Relaxed structures: BiSbS3

Biaxial strain was applied to a sheet of BiSbS3 in its plane. Positive strain is tensile. Only the atoms relaxed in the strained cells.

A sheet of BiSbS3, +0.8% biaxial strain in its plane, relaxed in PBEsol (VASP):
5
Lattice="3.9565 0 0 -1.9782 3.4264 0 0 0 19.5366" pbc="T T F"
S 1.978 1.142 6.532
Bi 0 2.284 7.999
S 0 0 9.87
Sb 1.978 1.142 11.626
S 0 2.284 13.007

A sheet of BiSbS3, +1.6% biaxial strain in its plane, relaxed in PBEsol (VASP):
5
Lattice="3.9879 0 0 -1.9939 3.4536 0 0 0 19.5366" pbc="T T F"
S 1.994 1.151 6.562
Bi 0 2.302 8.011
S 0 0 9.869
Sb 1.994 1.151 11.614
S 0 2.302 12.979

A sheet of BiSbS3, +2.4% biaxial strain in its plane, relaxed in PBEsol (VASP):
5
Lattice="4.0193 0 0 -2.0096 3.4808 0 0 0 19.5366" pbc="T T F"
S 2.01 1.16 6.593
Bi 0 2.321 8.025
S 0 0 9.868
Sb 2.01 1.16 11.601
S 0 2.321 12.948
